Relaxed structures: ZnWO4

Shear strain was applied to ZnWO4 between [100] and [010]. The strain is the decrease of the right angle between them, in hundredths of a radian. Only the atoms relaxed in the strained cells.

ZnWO4 (P2/c), +1.5% shear strain between [100] and [010], relaxed in PBEsol (VASP):
{"group": "P-1", "cell": {"a": 4.672, "b": 4.927, "c": 5.718, "alpha": 89.99, "beta": 89.14, "gamma": 89.39}, "sites": [["O", "2i", 0.217, 0.0668, 0.8927], ["O", "2i", 0.2174, 0.5659, 0.1046], ["O", "2i", 0.257, 0.097, 0.3754], ["O", "2i", 0.2589, 0.598, 0.6228], ["W", "2i", 0.0028, 0.2495, 0.1798], ["Zn", "2i", 0.4982, 0.7481, 0.324]]}

ZnWO4 (P2/c), +3% shear strain between [100] and [010], relaxed in PBEsol (VASP):
{"group": "P-1", "cell": {"a": 4.672, "b": 4.927, "c": 5.718, "alpha": 89.98, "beta": 88.28, "gamma": 89.39}, "sites": [["O", "2i", 0.2169, 0.0673, 0.8914], ["O", "2i", 0.2177, 0.5654, 0.1033], ["O", "2i", 0.2561, 0.0964, 0.3743], ["O", "2i", 0.2599, 0.5985, 0.6219], ["W", "2i", 0.0055, 0.249, 0.1797], ["Zn", "2i", 0.4964, 0.7462, 0.3236]]}

ZnWO4 (P2/c), +4.5% shear strain between [100] and [010], relaxed in PBEsol (VASP):
{"group": "P-1", "cell": {"a": 4.673, "b": 4.927, "c": 5.719, "alpha": 89.97, "beta": 87.42, "gamma": 89.39}, "sites": [["O", "2i", 0.2169, 0.0677, 0.89], ["O", "2i", 0.218, 0.565, 0.102], ["O", "2i", 0.255, 0.0959, 0.3732], ["O", "2i", 0.2608, 0.5988, 0.6212], ["W", "2i", 0.008, 0.2485, 0.1796], ["Zn", "2i", 0.4943, 0.7444, 0.3231]]}
